Computed properties of C18H15ClF3NO (P1)

This crystal was modelled from C18H15BrF3NO (P1) by replacing Br by Cl. The last r2SCAN+D3(BJ) run on this cell left a force of 0.07 eV/Å, so it isn't at rest in the electronic state that this run found.

We optimised the atoms and lattice with plane-wave r2SCAN+D3(BJ) in our DFT code. We then ran the hybrid HSE06+D3(BJ) (VASP) on the result.

Computing times, on virtual CPUs of a shared Intel Xeon server
Method | k-points | One run
r2SCAN+D3(BJ) (our DFT code) | 4×3×2 | 2.1 min on 1 CPU
r2SCAN+D3(BJ) (VASP) | 4×3×2 | not given
r2SCAN+rVV10 (VASP) | 4×3×2 | not given
TASK (VASP) | 4×3×2 | not given
DD-RSH-CAM (our DFT code) | 3×2×1 | 2 min on 1 CPU
HSE06+D3(BJ) (VASP) | 3×2×2 | not given
One run is the wall time to compute the 39-atom cell from scratch, at fixed geometry with those k-points, plus any analysis of its bands, orbitals and charges, which differs between methods. One run of DD-RSH-CAM (our DFT code) leaves out the run for its permittivity. Semilocal runs correct the energies, forces and stresses of HSE06+D3(BJ) (VASP) for a coarse k-mesh, and a single run's time leaves them out.

The formation energy's elemental references include diamond-cubic C. The HSE06+D3(BJ) k-mesh is coarse, which can put its gap about 0.05 eV off.

The crystal is triclinic (P1). Its primitive cell in POSCAR format:
C18H15ClF3NO
1.0
4.9416 0.0153 0.0081
-0.1228 8.1151 -0.0496
-2.1622 -2.0779 9.7504
H C N O F Cl
15 18 1 1 3 1
Direct
0.3532 0.1453 0.5954
0.5112 0.2708 0.8045
0.8098 0.1657 0.8588
0.1109 0.4084 0.8595
0.9454 0.6866 0.8445
0.435 0.4716 0.6624
0.2631 0.3292 0.0714
0.2959 0.4003 0.3206
0.9598 0.5886 0.4169
0.5918 0.701 0.2606
0.5599 0.6302 0.0109
0.1459 0.9324 0.3993
0.0568 0.8537 0.1466
0.7579 0.1744 0.1525
0.848 0.2512 0.4046
0.7686 0.2019 0.6566
0.7304 0.2615 0.8019
0.8971 0.4285 0.8706
0.8088 0.5735 0.8054
0.5857 0.577 0.7074
0.5274 0.7285 0.6478
0.9088 0.4738 0.0236
0.1139 0.4094 0.1127
0.1324 0.4498 0.2534
0.9451 0.5553 0.3072
0.7386 0.619 0.2195
0.7201 0.5782 0.0784
0.5031 0.0967 0.4188
0.2808 0.9844 0.3452
0.2296 0.9405 0.2031
0.4025 0.0096 0.1353
0.6257 0.1203 0.2067
0.6766 0.1636 0.3488
0.5324 0.1472 0.5616
0 0.2058 0.6299
0.5442 0.6978 0.514
0.7024 0.8622 0.7128
0.2666 0.7783 0.6497
0.335 0.9604 0.9567

At 0 K, rVV10 in our DFT code finds no imaginary vibration at the zone centre.

Band gap (eV): r2SCAN+D3(BJ) gives 3.76, HSE06+D3(BJ) gives 4.58
Formation energy (eV/atom): r2SCAN+D3(BJ) gives −0.314
Volume per atom (Å³): r2SCAN+D3(BJ) gives 10.02

In r2SCAN+D3(BJ) the gap is direct; the conduction edge is mainly C p. The hybrid DD-RSH-CAM in our DFT code disagrees on the band gap, giving 6.39 eV.